Relaxed structures: Cu2ZnSnSe4

In Cu2ZnSnSe4, one Cu atom in 10 (site 2 of 2) was replaced by Na, Zr or Rh. All runs used one cell of 40 atoms, in which the atoms and the lattice relaxed.

Cu2ZnSnSe4 (I-4), relaxed in PBE0-1/3+SOC (our DFT code):
{"group": "I-4", "cell": {"a": 5.726, "c": 11.385}, "sites": [["Cu", "2a", 0, 0, 0], ["Cu", "2c", 0, 0.5, 0.25], ["Se", "8g", 0.2412, 0.2553, 0.1216], ["Sn", "2d", 0, 0.5, 0.75], ["Zn", "2b", 0, 0, 0.5]]}

Cu2ZnSnSe4 (I-4), relaxed in optB88-vdW (CP2K):
{"group": "I-4", "cell": {"a": 5.811, "c": 11.593}, "sites": [["Cu", "2a", 0, 0, 0], ["Cu", "2c", 0, 0.5, 0.25], ["Se", "8g", 0.2326, 0.2599, 0.1196], ["Sn", "2d", 0, 0.5, 0.75], ["Zn", "2b", 0, 0, 0.5]]}

Na substituting for Cu (site 2 of 2) in Cu2ZnSnSe4 (I-4), 1 in 10, relaxed in r2SCAN (our DFT code):
{"group": "I-4", "cell": {"a": 12.86, "c": 11.41}, "sites": [["Cu", "2b", 0, 0, 0.5], ["Cu", "8g", 0.1021, 0.7991, 0.7484], ["Cu", "8g", 0.1045, 0.2972, 0.9954], ["Na", "2c", 0, 0.5, 0.25], ["Se", "8g", 0.0399, 0.1542, 0.8778], ["Se", "8g", 0.0502, 0.6601, 0.1053], ["Se", "8g", 0.0541, 0.6566, 0.62], ["Se", "8g", 0.0578, 0.1451, 0.381], ["Se", "8g", 0.2449, 0.2466, 0.1237], ["Sn", "2d", 0, 0.5, 0.75], ["Sn", "8g", 0.0984, 0.8046, 0.2489], ["Zn", "2a", 0, 0, 0], ["Zn", "8g", 0.1021, 0.2964, 0.5041]]}

Na substituting for Cu (site 2 of 2) in Cu2ZnSnSe4 (I-4), 1 in 10, relaxed in PBEsol (our DFT code):
{"group": "I-4", "cell": {"a": 12.78, "c": 11.345}, "sites": [["Cu", "2b", 0, 0, 0.5], ["Cu", "8g", 0.1021, 0.7994, 0.749], ["Cu", "8g", 0.1048, 0.2972, 0.9946], ["Na", "2c", 0, 0.5, 0.25], ["Se", "8g", 0.0387, 0.1554, 0.8785], ["Se", "8g", 0.0494, 0.6596, 0.1026], ["Se", "8g", 0.0555, 0.6586, 0.6198], ["Se", "8g", 0.0596, 0.1436, 0.382], ["Se", "8g", 0.2432, 0.2454, 0.1232], ["Sn", "2d", 0, 0.5, 0.75], ["Sn", "8g", 0.0979, 0.8043, 0.249], ["Zn", "2a", 0, 0, 0], ["Zn", "8g", 0.102, 0.2959, 0.505]]}

Na substituting for Cu (site 2 of 2) in Cu2ZnSnSe4 (I-4), 1 in 10, relaxed in GAM (VASP):
{"group": "I-4", "cell": {"a": 13.323, "c": 11.736}, "sites": [["Cu", "2b", 0, 0, 0.5], ["Cu", "8g", 0.1014, 0.7991, 0.7483], ["Cu", "8g", 0.103, 0.2986, 0.9973], ["Na", "2c", 0, 0.5, 0.25], ["Se", "8g", 0.0432, 0.1525, 0.8771], ["Se", "8g", 0.0516, 0.6533, 0.6209], ["Se", "8g", 0.0521, 0.6612, 0.1092], ["Se", "8g", 0.0542, 0.1474, 0.3789], ["Se", "8g", 0.2477, 0.2493, 0.1244], ["Sn", "2d", 0, 0.5, 0.75], ["Sn", "8g", 0.0992, 0.8044, 0.2486], ["Zn", "2a", 0, 0, 0], ["Zn", "8g", 0.1022, 0.297, 0.5027]]}

Na substituting for Cu (site 2 of 2) in Cu2ZnSnSe4 (I-4), 1 in 10, relaxed in r2SCAN+D3(BJ) (our DFT code):
{"group": "I-4", "cell": {"a": 12.781, "c": 11.346}, "sites": [["Cu", "2b", 0, 0, 0.5], ["Cu", "8g", 0.1021, 0.799, 0.7486], ["Cu", "8g", 0.1046, 0.2972, 0.9953], ["Na", "2c", 0, 0.5, 0.25], ["Se", "8g", 0.0397, 0.1543, 0.8779], ["Se", "8g", 0.0499, 0.6594, 0.1054], ["Se", "8g", 0.0542, 0.6569, 0.62], ["Se", "8g", 0.0581, 0.1449, 0.3812], ["Se", "8g", 0.2447, 0.2464, 0.1236], ["Sn", "2d", 0, 0.5, 0.75], ["Sn", "8g", 0.0983, 0.8044, 0.249], ["Zn", "2a", 0, 0, 0], ["Zn", "8g", 0.102, 0.2965, 0.5041]]}

Na substituting for Cu (site 2 of 2) in Cu2ZnSnSe4 (I-4), 1 in 10, relaxed in PBE0-1/3+SOC (our DFT code):
{"group": "I-4", "cell": {"a": 12.939, "c": 11.378}, "sites": [["Cu", "2b", 0, 0, 0.5], ["Cu", "8g", 0.103, 0.7983, 0.7485], ["Cu", "8g", 0.104, 0.2976, 0.9961], ["Na", "2c", 0, 0.5, 0.25], ["Se", "8g", 0.0416, 0.1525, 0.8769], ["Se", "8g", 0.0515, 0.6531, 0.6212], ["Se", "8g", 0.052, 0.662, 0.1086], ["Se", "8g", 0.0544, 0.1473, 0.3789], ["Se", "8g", 0.2481, 0.2499, 0.1244], ["Sn", "2d", 0, 0.5, 0.75], ["Sn", "8g", 0.0989, 0.8056, 0.2485], ["Zn", "2a", 0, 0, 0], ["Zn", "8g", 0.1017, 0.2969, 0.5029]]}

Na substituting for Cu (site 2 of 2) in Cu2ZnSnSe4 (I-4), 1 in 10, relaxed in HSE06 (our DFT code):
{"group": "I-4", "cell": {"a": 12.958, "c": 11.424}, "sites": [["Cu", "2b", 0, 0, 0.5], ["Cu", "8g", 0.1027, 0.7985, 0.7484], ["Cu", "8g", 0.1041, 0.2975, 0.996], ["Na", "2c", 0, 0.5, 0.25], ["Se", "8g", 0.0411, 0.1531, 0.8772], ["Se", "8g", 0.0515, 0.6616, 0.1077], ["Se", "8g", 0.0523, 0.654, 0.6209], ["Se", "8g", 0.0553, 0.1466, 0.3794], ["Se", "8g", 0.2472, 0.249, 0.1243], ["Sn", "2d", 0, 0.5, 0.75], ["Sn", "8g", 0.0989, 0.8054, 0.2485], ["Zn", "2a", 0, 0, 0], ["Zn", "8g", 0.1018, 0.2967, 0.5032]]}

Na substituting for Cu (site 2 of 2) in Cu2ZnSnSe4 (I-4), 1 in 10, relaxed in optB88-vdW (CP2K):
{"group": "I-4", "cell": {"a": 13.103, "c": 11.612}, "sites": [["Cu", "2b", 0, 0, 0.5], ["Cu", "8g", 0.1018, 0.7993, 0.7488], ["Cu", "8g", 0.1043, 0.2982, 0.9959], ["Na", "2c", 0, 0.5, 0.25], ["Se", "8g", 0.0401, 0.1546, 0.8787], ["Se", "8g", 0.0497, 0.6578, 0.1059], ["Se", "8g", 0.0539, 0.6576, 0.6197], ["Se", "8g", 0.0583, 0.1447, 0.3813], ["Se", "8g", 0.2446, 0.246, 0.1233], ["Sn", "2d", 0, 0.5, 0.75], ["Sn", "8g", 0.0983, 0.8039, 0.2487], ["Zn", "2a", 0, 0, 0], ["Zn", "8g", 0.1023, 0.2964, 0.5038]]}

Zr substituting for Cu (site 2 of 2) in Cu2ZnSnSe4 (I-4), 1 in 10, relaxed in r2SCAN (our DFT code):
{"group": "I-4", "cell": {"a": 12.933, "c": 11.434}, "sites": [["Cu", "2b", 0, 0, 0.5], ["Cu", "8g", 0.1038, 0.7982, 0.75], ["Cu", "8g", 0.1049, 0.2973, 0.9956], ["Se", "8g", 0.0337, 0.157, 0.8827], ["Se", "8g", 0.0474, 0.6462, 0.1105], ["Se", "8g", 0.0561, 0.6574, 0.622], ["Se", "8g", 0.061, 0.1429, 0.3817], ["Se", "8g", 0.2423, 0.7541, 0.8823], ["Sn", "2d", 0, 0.5, 0.75], ["Sn", "8g", 0.1011, 0.8094, 0.2506], ["Zn", "2a", 0, 0, 0], ["Zn", "8g", 0.0961, 0.292, 0.5066], ["Zr", "2c", 0, 0.5, 0.25]]}

Zr substituting for Cu (site 2 of 2) in Cu2ZnSnSe4 (I-4), 1 in 10, relaxed in PBEsol (our DFT code):
{"group": "I-4", "cell": {"a": 12.832, "c": 11.361}, "sites": [["Cu", "2b", 0, 0, 0.5], ["Cu", "8g", 0.1033, 0.7979, 0.7497], ["Cu", "8g", 0.1042, 0.2977, 0.9962], ["Se", "8g", 0.0328, 0.1582, 0.8834], ["Se", "8g", 0.047, 0.6464, 0.1096], ["Se", "8g", 0.0572, 0.6587, 0.6207], ["Se", "8g", 0.0623, 0.1416, 0.3822], ["Se", "8g", 0.2406, 0.7558, 0.8829], ["Sn", "2d", 0, 0.5, 0.75], ["Sn", "8g", 0.1014, 0.8093, 0.2513], ["Zn", "2a", 0, 0, 0], ["Zn", "8g", 0.0964, 0.2921, 0.5063], ["Zr", "2c", 0, 0.5, 0.25]]}

Zr substituting for Cu (site 2 of 2) in Cu2ZnSnSe4 (I-4), 1 in 10, relaxed in GAM (VASP):
{"group": "I-4", "cell": {"a": 13.37, "c": 11.875}, "sites": [["Cu", "2b", 0, 0, 0.5], ["Cu", "8g", 0.1021, 0.7993, 0.7525], ["Cu", "8g", 0.11, 0.295, 0.9909], ["Se", "8g", 0.0389, 0.1538, 0.8807], ["Se", "8g", 0.0467, 0.6431, 0.1167], ["Se", "8g", 0.054, 0.655, 0.6245], ["Se", "8g", 0.0583, 0.1452, 0.3807], ["Se", "8g", 0.2427, 0.7513, 0.8829], ["Sn", "2d", 0, 0.5, 0.75], ["Sn", "8g", 0.1009, 0.8065, 0.2526], ["Zn", "2a", 0, 0, 0], ["Zn", "8g", 0.0944, 0.2911, 0.5072], ["Zr", "2c", 0, 0.5, 0.25]]}

Zr substituting for Cu (site 2 of 2) in Cu2ZnSnSe4 (I-4), 1 in 10, relaxed in r2SCAN+D3(BJ) (our DFT code):
{"group": "I-4", "cell": {"a": 12.862, "c": 11.357}, "sites": [["Cu", "2b", 0, 0, 0.5], ["Cu", "8g", 0.1041, 0.798, 0.7498], ["Cu", "8g", 0.1046, 0.2975, 0.9962], ["Se", "8g", 0.0332, 0.1573, 0.8829], ["Se", "8g", 0.0477, 0.6466, 0.1099], ["Se", "8g", 0.0563, 0.6575, 0.6217], ["Se", "8g", 0.0611, 0.1428, 0.3816], ["Se", "8g", 0.2425, 0.7542, 0.8821], ["Sn", "2d", 0, 0.5, 0.75], ["Sn", "8g", 0.1011, 0.8097, 0.2502], ["Zn", "2a", 0, 0, 0], ["Zn", "8g", 0.0961, 0.2921, 0.5065], ["Zr", "2c", 0, 0.5, 0.25]]}

Zr substituting for Cu (site 2 of 2) in Cu2ZnSnSe4 (I-4), 1 in 10, relaxed in HSE06 (our DFT code):
{"group": "I-4", "cell": {"a": 12.999, "c": 11.481}, "sites": [["Cu", "2b", 0, 0, 0.5], ["Cu", "8g", 0.1036, 0.7985, 0.7506], ["Cu", "8g", 0.1061, 0.2974, 0.9959], ["Se", "8g", 0.0363, 0.1555, 0.8817], ["Se", "8g", 0.0481, 0.6463, 0.1128], ["Se", "8g", 0.0548, 0.6549, 0.6236], ["Se", "8g", 0.0583, 0.1446, 0.38], ["Se", "8g", 0.2444, 0.7512, 0.881], ["Sn", "2d", 0, 0.5, 0.75], ["Sn", "8g", 0.101, 0.8087, 0.25], ["Zn", "2a", 0, 0, 0], ["Zn", "8g", 0.095, 0.2922, 0.5062], ["Zr", "2c", 0, 0.5, 0.25]]}

Zr substituting for Cu (site 2 of 2) in Cu2ZnSnSe4 (I-4), 1 in 10, relaxed in optB88-vdW (CP2K):
{"group": "I-4", "cell": {"a": 13.158, "c": 11.684}, "sites": [["Cu", "2b", 0, 0, 0.5], ["Cu", "8g", 0.1034, 0.798, 0.7496], ["Cu", "8g", 0.1064, 0.2963, 0.9949], ["Se", "8g", 0.0332, 0.1568, 0.883], ["Se", "8g", 0.0458, 0.6444, 0.1123], ["Se", "8g", 0.0564, 0.6576, 0.6213], ["Se", "8g", 0.0621, 0.1431, 0.3827], ["Se", "8g", 0.2396, 0.7539, 0.8837], ["Sn", "2d", 0, 0.5, 0.75], ["Sn", "8g", 0.1016, 0.8093, 0.2525], ["Zn", "2a", 0, 0, 0], ["Zn", "8g", 0.0954, 0.2935, 0.5056], ["Zr", "2c", 0, 0.5, 0.25]]}

Rh substituting for Cu (site 2 of 2) in Cu2ZnSnSe4 (I-4), 1 in 10, relaxed in r2SCAN (our DFT code):
{"group": "I-4", "cell": {"a": 12.805, "c": 11.352}, "sites": [["Cu", "2b", 0, 0, 0.5], ["Cu", "8g", 0.0992, 0.2999, 0.002], ["Cu", "8g", 0.1022, 0.7996, 0.749], ["Rh", "2c", 0, 0.5, 0.25], ["Se", "8g", 0.0382, 0.1573, 0.8818], ["Se", "8g", 0.0446, 0.6422, 0.1202], ["Se", "8g", 0.0554, 0.6566, 0.6194], ["Se", "8g", 0.0577, 0.1451, 0.3803], ["Se", "8g", 0.2434, 0.7543, 0.8802], ["Sn", "2d", 0, 0.5, 0.75], ["Sn", "8g", 0.1006, 0.8037, 0.2484], ["Zn", "2a", 0, 0, 0], ["Zn", "8g", 0.0993, 0.2996, 0.5004]]}

Rh substituting for Cu (site 2 of 2) in Cu2ZnSnSe4 (I-4), 1 in 10, relaxed in PBEsol (our DFT code):
{"group": "I-4", "cell": {"a": 12.727, "c": 11.263}, "sites": [["Cu", "2b", 0, 0, 0.5], ["Cu", "8g", 0.0998, 0.2997, 0.0021], ["Cu", "8g", 0.1023, 0.7991, 0.7483], ["Rh", "2c", 0, 0.5, 0.25], ["Se", "8g", 0.0359, 0.1589, 0.8827], ["Se", "8g", 0.0432, 0.6413, 0.12], ["Se", "8g", 0.0566, 0.6578, 0.6181], ["Se", "8g", 0.0593, 0.1437, 0.3812], ["Se", "8g", 0.2418, 0.7551, 0.8808], ["Sn", "2d", 0, 0.5, 0.75], ["Sn", "8g", 0.1007, 0.8045, 0.2483], ["Zn", "2a", 0, 0, 0], ["Zn", "8g", 0.0993, 0.2998, 0.4999]]}

Rh substituting for Cu (site 2 of 2) in Cu2ZnSnSe4 (I-4), 1 in 10, relaxed in GAM (VASP):
{"group": "I-4", "cell": {"a": 13.242, "c": 11.723}, "sites": [["Cu", "2b", 0, 0, 0.5], ["Cu", "8g", 0.0988, 0.3001, 0.002], ["Cu", "8g", 0.1017, 0.8005, 0.7502], ["Rh", "2c", 0, 0.5, 0.25], ["Se", "8g", 0.0421, 0.1548, 0.8806], ["Se", "8g", 0.0457, 0.6425, 0.1247], ["Se", "8g", 0.0532, 0.6536, 0.6214], ["Se", "8g", 0.0545, 0.1473, 0.3789], ["Se", "8g", 0.2454, 0.752, 0.8799], ["Sn", "2d", 0, 0.5, 0.75], ["Sn", "8g", 0.1012, 0.8031, 0.2497], ["Zn", "2a", 0, 0, 0], ["Zn", "8g", 0.0984, 0.2997, 0.5003]]}

Rh substituting for Cu (site 2 of 2) in Cu2ZnSnSe4 (I-4), 1 in 10, relaxed in r2SCAN+D3(BJ) (our DFT code):
{"group": "I-4", "cell": {"a": 12.731, "c": 11.284}, "sites": [["Cu", "2b", 0, 0, 0.5], ["Cu", "8g", 0.0994, 0.2998, 0.002], ["Cu", "8g", 0.1023, 0.7994, 0.7488], ["Rh", "2c", 0, 0.5, 0.25], ["Se", "8g", 0.0378, 0.1575, 0.8818], ["Se", "8g", 0.0446, 0.6425, 0.1197], ["Se", "8g", 0.0556, 0.6568, 0.6192], ["Se", "8g", 0.0578, 0.1449, 0.3804], ["Se", "8g", 0.2434, 0.7543, 0.8802], ["Sn", "2d", 0, 0.5, 0.75], ["Sn", "8g", 0.1005, 0.8038, 0.2482], ["Zn", "2a", 0, 0, 0], ["Zn", "8g", 0.0993, 0.2996, 0.5004]]}

Rh substituting for Cu (site 2 of 2) in Cu2ZnSnSe4 (I-4), 1 in 10, relaxed in HSE06 (our DFT code) (doubtful: this method may have relaxed the cell to another structure than the given one):
{"group": "I-4", "cell": {"a": 12.997, "c": 11.137}, "sites": [["Cu", "2b", 0, 0, 0.5], ["Cu", "8g", 0.0966, 0.2996, 0.0085], ["Cu", "8g", 0.1034, 0.7943, 0.7474], ["Rh", "2c", 0, 0.5, 0.25], ["Se", "8g", 0.0375, 0.1572, 0.8822], ["Se", "8g", 0.0485, 0.6524, 0.138], ["Se", "8g", 0.0535, 0.6511, 0.6153], ["Se", "8g", 0.0556, 0.1449, 0.3781], ["Se", "8g", 0.2442, 0.7482, 0.8832], ["Sn", "2d", 0, 0.5, 0.75], ["Sn", "8g", 0.1045, 0.8124, 0.2536], ["Zn", "2a", 0, 0, 0], ["Zn", "8g", 0.0984, 0.3033, 0.4903]]}

Rh substituting for Cu (site 2 of 2) in Cu2ZnSnSe4 (I-4), 1 in 10, relaxed in optB88-vdW (CP2K):
{"group": "I-4", "cell": {"a": 13.068, "c": 11.545}, "sites": [["Cu", "2b", 0, 0, 0.5], ["Cu", "8g", 0.0998, 0.2998, 0.0029], ["Cu", "8g", 0.1028, 0.7991, 0.7482], ["Rh", "2c", 0, 0.5, 0.25], ["Se", "8g", 0.036, 0.1582, 0.883], ["Se", "8g", 0.0442, 0.6416, 0.1217], ["Se", "8g", 0.0557, 0.6568, 0.6184], ["Se", "8g", 0.0585, 0.1447, 0.3811], ["Se", "8g", 0.2422, 0.7536, 0.8812], ["Sn", "2d", 0, 0.5, 0.75], ["Sn", "8g", 0.1013, 0.8055, 0.2488], ["Zn", "2a", 0, 0, 0], ["Zn", "8g", 0.0987, 0.2999, 0.4997]]}
